Zr3Nb3SnSb (R3)

The starting structure is that of Nb3Sn (Pm-3n), with half of the Sn replaced by Sb and half of the Nb replaced by Zr in one ordered arrangement.

PBEsol: plane-wave DFT (Quantum ESPRESSO), gave the structure
PET-OMat-S: machine-learned potential, relaxed for itself
r2SCAN: meta-GGA DFT (VASP), at the PBEsol geometry

Computing times, on virtual CPUs of a shared server
Method | k-points | One run
PBEsol (Quantum ESPRESSO) | 7×7×7 | 4.4 min on 8 CPUs
r2SCAN (VASP) | 7×7×7 | not given
PET-OMat-S | n/a | under 1 s on 1 CPU
One run is the wall time to compute the 8-atom cell from scratch, at fixed geometry with those k-points, plus any analysis of its bands, orbitals and charges, which differs between methods.

The density of states is a broadened average over interpolated bands, and can be 20% or more from the value at the Fermi level itself. The k-mesh alone can make changes of about 3% in the density of states, so its trend here is hardly resolved.

Property | Method and value
Formation energy (eV/atom) | PBEsol gives −0.312, PET-OMat-S gives −0.266
Volume per atom (Å³) | PBEsol gives 19.72, PET-OMat-S gives 20.57
Bulk modulus (GPa) | PET-OMat-S gives 112
Density of states at E_F (states/eV per atom) | PBEsol gives 1.37, r2SCAN gives 1.23

It has no band gap in PBEsol, and the states at the Fermi level are mainly Nb d and Zr d.

At 0 K, PET-OMat-S finds no imaginary vibration in a supercell of 64 atoms.

data_Zr3Nb3SnSb
_symmetry_space_group_name_H-M 'R3'
_symmetry_Int_Tables_number 146
_cell_length_a 7.594
_cell_length_b 7.594
_cell_length_c 9.475
_cell_angle_alpha 90
_cell_angle_beta 90
_cell_angle_gamma 120
loop_
_atom_site_label
_atom_site_fract_x
_atom_site_fract_y
_atom_site_fract_z
Zr1 0.0002 0.2524 0.2509
Nb1 0.4277 0.3324 0.0825
Sn1 0 0 0.0014
Sb1 0 0 0.4984